Relaxed structures: Ba3Ir4Ge16

In Ba3Ir4Ge16, one Ba atom in 6 (18-fold site) was replaced by Ca, Sr or Y. All runs used one cell of 46 atoms, in which the atoms and the lattice relaxed.

Ba3Ir4Ge16 (Fmmm), relaxed in r2SCAN:
{"group": "Fmmm", "cell": {"a": 9.273, "b": 9.274, "c": 22.386}, "sites": [["Ba", "4a", 0, 0, 0], ["Ba", "8f", 0.25, 0.25, 0.25], ["Ge", "8i", 0, 0, 0.1966], ["Ge", "8i", 0, 0, 0.3083], ["Ge", "16m", 0, 0.2433, 0.1302], ["Ge", "16n", 0.2434, 0, 0.13], ["Ge", "16o", 0.1367, 0.1368, 0.5], ["Ir", "16j", 0.25, 0.25, 0.0894]]}

Ba3Ir4Ge16 (Fmmm), relaxed in PBEsol:
{"group": "Fmmm", "cell": {"a": 9.222, "b": 9.223, "c": 22.22}, "sites": [["Ba", "4a", 0, 0, 0], ["Ba", "8f", 0.25, 0.25, 0.25], ["Ge", "8i", 0, 0, 0.1967], ["Ge", "8i", 0, 0, 0.3087], ["Ge", "16m", 0, 0.2435, 0.1305], ["Ge", "16n", 0.2435, 0, 0.1304], ["Ge", "16o", 0.137, 0.137, 0.5], ["Ir", "16j", 0.25, 0.25, 0.0897]]}

Ba3Ir4Ge16 (Fmmm), relaxed in r2SCAN+rVV10:
{"group": "Fmmm", "cell": {"a": 9.244, "b": 9.246, "c": 22.256}, "sites": [["Ba", "4a", 0, 0, 0], ["Ba", "8f", 0.25, 0.25, 0.25], ["Ge", "8i", 0, 0, 0.1967], ["Ge", "8i", 0, 0, 0.3085], ["Ge", "16m", 0, 0.2433, 0.1303], ["Ge", "16n", 0.2433, 0, 0.1302], ["Ge", "16o", 0.1364, 0.1365, 0.5], ["Ir", "16j", 0.25, 0.25, 0.0894]]}

Ba3Ir4Ge16 (Fmmm), relaxed in HSE06:
{"group": "Fmmm", "cell": {"a": 9.256, "b": 9.256, "c": 22.329}, "sites": [["Ba", "4a", 0, 0, 0], ["Ba", "8f", 0.25, 0.25, 0.25], ["Ge", "8i", 0, 0, 0.1971], ["Ge", "8i", 0, 0, 0.3079], ["Ge", "16m", 0, 0.243, 0.129], ["Ge", "16n", 0.243, 0, 0.1289], ["Ge", "16o", 0.1365, 0.1365, 0.5], ["Ir", "16j", 0.25, 0.25, 0.0893]]}

Ca substituting for Ba (18-fold site) in Ba3Ir4Ge16 (Fmmm), 1 in 6, relaxed in r2SCAN:
{"group": "C222", "cell": {"a": 9.248, "b": 22.351, "c": 9.245}, "sites": [["Ba", "2a", 0, 0, 0], ["Ba", "2b", 0, 0.5, 0], ["Ba", "2c", 0, 0.5, 0.5], ["Ba", "4k", 0.25, 0.25, 0.7497], ["Ca", "2d", 0, 0, 0.5], ["Ge", "8l", 0.0065, 0.3803, 0.7496], ["Ge", "8l", 0.0066, 0.1183, 0.7497], ["Ge", "8l", 0.1124, 0.2492, 0.3868], ["Ge", "8l", 0.1127, 0.2496, 0.112], ["Ge", "8l", 0.2429, 0.0575, 0.2577], ["Ge", "8l", 0.2468, 0.0527, 0.7454], ["Ge", "8l", 0.2497, 0.3809, 0.5058], ["Ge", "8l", 0.2499, 0.3804, 0.9925], ["Ir", "4g", 0, 0.1598, 0], ["Ir", "4g", 0, 0.3396, 0], ["Ir", "4h", 0, 0.1587, 0.5], ["Ir", "4h", 0, 0.3389, 0.5]]}

Ca substituting for Ba (18-fold site) in Ba3Ir4Ge16 (Fmmm), 1 in 6, relaxed in PBEsol:
{"group": "C222", "cell": {"a": 9.205, "b": 22.178, "c": 9.201}, "sites": [["Ba", "2a", 0, 0, 0], ["Ba", "2b", 0, 0.5, 0], ["Ba", "2c", 0, 0.5, 0.5], ["Ba", "4k", 0.25, 0.25, 0.75], ["Ca", "2d", 0, 0, 0.5], ["Ge", "8l", 0.0063, 0.3806, 0.7496], ["Ge", "8l", 0.0068, 0.1181, 0.75], ["Ge", "8l", 0.1123, 0.2491, 0.3874], ["Ge", "8l", 0.1125, 0.2496, 0.1123], ["Ge", "8l", 0.2451, 0.0583, 0.255], ["Ge", "8l", 0.2479, 0.0526, 0.7467], ["Ge", "8l", 0.2495, 0.3811, 0.5061], ["Ge", "8l", 0.2499, 0.3809, 0.9929], ["Ir", "4g", 0, 0.1596, 0], ["Ir", "4g", 0, 0.3398, 0], ["Ir", "4h", 0, 0.1583, 0.5], ["Ir", "4h", 0, 0.3391, 0.5]]}

Ca substituting for Ba (18-fold site) in Ba3Ir4Ge16 (Fmmm), 1 in 6, relaxed in r2SCAN+rVV10:
{"group": "C222", "cell": {"a": 9.222, "b": 22.223, "c": 9.218}, "sites": [["Ba", "2a", 0, 0, 0], ["Ba", "2b", 0, 0.5, 0], ["Ba", "2c", 0, 0.5, 0.5], ["Ba", "4k", 0.25, 0.25, 0.7497], ["Ca", "2d", 0, 0, 0.5], ["Ge", "8l", 0.0066, 0.3804, 0.7496], ["Ge", "8l", 0.0067, 0.1181, 0.7497], ["Ge", "8l", 0.1128, 0.2491, 0.3865], ["Ge", "8l", 0.113, 0.2495, 0.1123], ["Ge", "8l", 0.2432, 0.058, 0.2575], ["Ge", "8l", 0.2472, 0.0525, 0.7459], ["Ge", "8l", 0.2497, 0.3811, 0.506], ["Ge", "8l", 0.2499, 0.3806, 0.9924], ["Ir", "4g", 0, 0.1597, 0], ["Ir", "4g", 0, 0.3396, 0], ["Ir", "4h", 0, 0.1586, 0.5], ["Ir", "4h", 0, 0.3389, 0.5]]}

Ca substituting for Ba (18-fold site) in Ba3Ir4Ge16 (Fmmm), 1 in 6, relaxed in HSE06:
{"group": "C222", "cell": {"a": 9.24, "b": 22.277, "c": 9.238}, "sites": [["Ba", "2a", 0, 0, 0], ["Ba", "2b", 0, 0.5, 0], ["Ba", "2c", 0, 0.5, 0.5], ["Ba", "4k", 0.25, 0.25, 0.7497], ["Ca", "2d", 0, 0, 0.5], ["Ge", "8l", 0.0062, 0.3792, 0.7493], ["Ge", "8l", 0.0068, 0.1196, 0.75], ["Ge", "8l", 0.113, 0.2491, 0.386], ["Ge", "8l", 0.1131, 0.2496, 0.1121], ["Ge", "8l", 0.2419, 0.0571, 0.2593], ["Ge", "8l", 0.2477, 0.0527, 0.7459], ["Ge", "8l", 0.2492, 0.3795, 0.506], ["Ge", "8l", 0.2499, 0.1208, 0.9926], ["Ir", "4g", 0, 0.16, 0], ["Ir", "4g", 0, 0.3396, 0], ["Ir", "4h", 0, 0.1589, 0.5], ["Ir", "4h", 0, 0.3384, 0.5]]}

Sr substituting for Ba (18-fold site) in Ba3Ir4Ge16 (Fmmm), 1 in 6, relaxed in r2SCAN:
{"group": "C222", "cell": {"a": 9.26, "b": 22.356, "c": 9.259}, "sites": [["Ba", "2a", 0, 0, 0], ["Ba", "2b", 0, 0.5, 0], ["Ba", "2c", 0, 0.5, 0.5], ["Ba", "4k", 0.25, 0.25, 0.7498], ["Ge", "8l", 0.0066, 0.119, 0.7498], ["Ge", "8l", 0.0067, 0.3802, 0.7498], ["Ge", "8l", 0.1128, 0.2496, 0.3867], ["Ge", "8l", 0.1129, 0.2497, 0.1126], ["Ge", "8l", 0.2465, 0.058, 0.2538], ["Ge", "8l", 0.2483, 0.0529, 0.7475], ["Ge", "8l", 0.2499, 0.3803, 0.9928], ["Ge", "8l", 0.2499, 0.3806, 0.5061], ["Ir", "4g", 0, 0.1601, 0], ["Ir", "4g", 0, 0.3395, 0], ["Ir", "4h", 0, 0.1596, 0.5], ["Ir", "4h", 0, 0.3391, 0.5], ["Sr", "2d", 0, 0, 0.5]]}

Sr substituting for Ba (18-fold site) in Ba3Ir4Ge16 (Fmmm), 1 in 6, relaxed in PBEsol:
{"group": "C222", "cell": {"a": 9.211, "b": 22.207, "c": 9.21}, "sites": [["Ba", "2a", 0, 0, 0], ["Ba", "2b", 0, 0.5, 0], ["Ba", "2c", 0, 0.5, 0.5], ["Ba", "4k", 0.25, 0.25, 0.75], ["Ge", "8l", 0.0064, 0.3806, 0.7498], ["Ge", "8l", 0.0066, 0.1188, 0.7499], ["Ge", "8l", 0.1126, 0.2495, 0.3872], ["Ge", "8l", 0.1126, 0.2498, 0.1125], ["Ge", "8l", 0.2478, 0.0584, 0.2524], ["Ge", "8l", 0.2488, 0.0529, 0.7482], ["Ge", "8l", 0.2498, 0.3808, 0.5062], ["Ge", "8l", 0.25, 0.3807, 0.9932], ["Ir", "4g", 0, 0.1599, 0], ["Ir", "4g", 0, 0.3398, 0], ["Ir", "4h", 0, 0.1592, 0.5], ["Ir", "4h", 0, 0.3394, 0.5], ["Sr", "2d", 0, 0, 0.5]]}

Sr substituting for Ba (18-fold site) in Ba3Ir4Ge16 (Fmmm), 1 in 6, relaxed in r2SCAN+rVV10:
{"group": "C222", "cell": {"a": 9.232, "b": 22.234, "c": 9.23}, "sites": [["Ba", "2a", 0, 0, 0], ["Ba", "2b", 0, 0.5, 0], ["Ba", "2c", 0, 0.5, 0.5], ["Ba", "4k", 0.25, 0.25, 0.7498], ["Ge", "8l", 0.0067, 0.1188, 0.7498], ["Ge", "8l", 0.0067, 0.3804, 0.7498], ["Ge", "8l", 0.1131, 0.2495, 0.3864], ["Ge", "8l", 0.1132, 0.2497, 0.1128], ["Ge", "8l", 0.2467, 0.0583, 0.2538], ["Ge", "8l", 0.2485, 0.0528, 0.7478], ["Ge", "8l", 0.2499, 0.3804, 0.9927], ["Ge", "8l", 0.2499, 0.3808, 0.5062], ["Ir", "4g", 0, 0.1601, 0], ["Ir", "4g", 0, 0.3395, 0], ["Ir", "4h", 0, 0.1595, 0.5], ["Ir", "4h", 0, 0.3392, 0.5], ["Sr", "2d", 0, 0, 0.5]]}

Sr substituting for Ba (18-fold site) in Ba3Ir4Ge16 (Fmmm), 1 in 6, relaxed in HSE06:
{"group": "C222", "cell": {"a": 9.249, "b": 22.291, "c": 9.248}, "sites": [["Ba", "2a", 0, 0, 0], ["Ba", "2b", 0, 0.5, 0], ["Ba", "2c", 0, 0.5, 0.5], ["Ba", "4k", 0.25, 0.25, 0.7498], ["Ge", "8l", 0.0066, 0.1203, 0.75], ["Ge", "8l", 0.0067, 0.3791, 0.7497], ["Ge", "8l", 0.1132, 0.2495, 0.3861], ["Ge", "8l", 0.1133, 0.2498, 0.1127], ["Ge", "8l", 0.2462, 0.0575, 0.2545], ["Ge", "8l", 0.2488, 0.0529, 0.7478], ["Ge", "8l", 0.2497, 0.3793, 0.5061], ["Ge", "8l", 0.25, 0.1209, 0.9928], ["Ir", "4g", 0, 0.1603, 0], ["Ir", "4g", 0, 0.3394, 0], ["Ir", "4h", 0, 0.1597, 0.5], ["Ir", "4h", 0, 0.3389, 0.5], ["Sr", "2d", 0, 0, 0.5]]}

Y substituting for Ba (18-fold site) in Ba3Ir4Ge16 (Fmmm), 1 in 6, relaxed in r2SCAN:
{"group": "C222", "cell": {"a": 9.219, "b": 22.436, "c": 9.215}, "sites": [["Ba", "2a", 0, 0, 0], ["Ba", "2b", 0, 0.5, 0], ["Ba", "2c", 0, 0.5, 0.5], ["Ba", "4k", 0.25, 0.25, 0.7493], ["Ge", "8l", 0.0058, 0.3803, 0.7491], ["Ge", "8l", 0.0066, 0.1176, 0.7496], ["Ge", "8l", 0.1111, 0.2487, 0.3884], ["Ge", "8l", 0.1118, 0.2495, 0.1114], ["Ge", "8l", 0.24, 0.0563, 0.2602], ["Ge", "8l", 0.2465, 0.0523, 0.7449], ["Ge", "8l", 0.2495, 0.1195, 0.9929], ["Ge", "8l", 0.2498, 0.3815, 0.5055], ["Ir", "4g", 0, 0.1596, 0], ["Ir", "4g", 0, 0.3401, 0], ["Ir", "4h", 0, 0.1574, 0.5], ["Ir", "4h", 0, 0.3391, 0.5], ["Y", "2d", 0, 0, 0.5]]}

Y substituting for Ba (18-fold site) in Ba3Ir4Ge16 (Fmmm), 1 in 6, relaxed in PBEsol:
{"group": "C222", "cell": {"a": 9.169, "b": 22.28, "c": 9.166}, "sites": [["Ba", "2a", 0, 0, 0], ["Ba", "2b", 0, 0.5, 0], ["Ba", "2c", 0, 0.5, 0.5], ["Ba", "4k", 0.25, 0.25, 0.7496], ["Ge", "8l", 0.005, 0.3808, 0.7491], ["Ge", "8l", 0.0067, 0.1176, 0.75], ["Ge", "8l", 0.1111, 0.2486, 0.3887], ["Ge", "8l", 0.1116, 0.2497, 0.1114], ["Ge", "8l", 0.2425, 0.0569, 0.2574], ["Ge", "8l", 0.2471, 0.0524, 0.7458], ["Ge", "8l", 0.2495, 0.3817, 0.5057], ["Ge", "8l", 0.2496, 0.1188, 0.9939], ["Ir", "4g", 0, 0.1595, 0], ["Ir", "4g", 0, 0.3405, 0], ["Ir", "4h", 0, 0.1571, 0.5], ["Ir", "4h", 0, 0.3392, 0.5], ["Y", "2d", 0, 0, 0.5]]}

Y substituting for Ba (18-fold site) in Ba3Ir4Ge16 (Fmmm), 1 in 6, relaxed in r2SCAN+rVV10:
{"group": "C222", "cell": {"a": 9.191, "b": 22.322, "c": 9.187}, "sites": [["Ba", "2a", 0, 0, 0], ["Ba", "2b", 0, 0.5, 0], ["Ba", "2c", 0, 0.5, 0.5], ["Ba", "4k", 0.25, 0.25, 0.7493], ["Ge", "8l", 0.0057, 0.3804, 0.7491], ["Ge", "8l", 0.007, 0.1174, 0.7496], ["Ge", "8l", 0.1115, 0.2487, 0.388], ["Ge", "8l", 0.1121, 0.2495, 0.1116], ["Ge", "8l", 0.24, 0.0566, 0.2603], ["Ge", "8l", 0.2476, 0.0522, 0.7459], ["Ge", "8l", 0.2496, 0.1194, 0.9929], ["Ge", "8l", 0.2498, 0.3815, 0.506], ["Ir", "4g", 0, 0.1595, 0], ["Ir", "4g", 0, 0.3402, 0], ["Ir", "4h", 0, 0.1574, 0.5], ["Ir", "4h", 0, 0.3391, 0.5], ["Y", "2d", 0, 0, 0.5]]}

Y substituting for Ba (18-fold site) in Ba3Ir4Ge16 (Fmmm), 1 in 6, relaxed in HSE06:
{"group": "C222", "cell": {"a": 9.208, "b": 22.365, "c": 9.208}, "sites": [["Ba", "2a", 0, 0, 0], ["Ba", "2c", 0, 0.5, 0.5], ["Ba", "2d", 0, 0, 0.5], ["Ba", "4k", 0.25, 0.25, 0.7509], ["Ge", "8l", 0.0054, 0.1208, 0.7512], ["Ge", "8l", 0.007, 0.3812, 0.7502], ["Ge", "8l", 0.1115, 0.2514, 0.1123], ["Ge", "8l", 0.1121, 0.2505, 0.3885], ["Ge", "8l", 0.2381, 0.4442, 0.2374], ["Ge", "8l", 0.2486, 0.4477, 0.7534], ["Ge", "8l", 0.2493, 0.3793, 0.507], ["Ge", "8l", 0.2495, 0.1199, 0.9939], ["Ir", "4g", 0, 0.1612, 0], ["Ir", "4g", 0, 0.3425, 0], ["Ir", "4h", 0, 0.1597, 0.5], ["Ir", "4h", 0, 0.3403, 0.5], ["Y", "2b", 0, 0.5, 0]]}
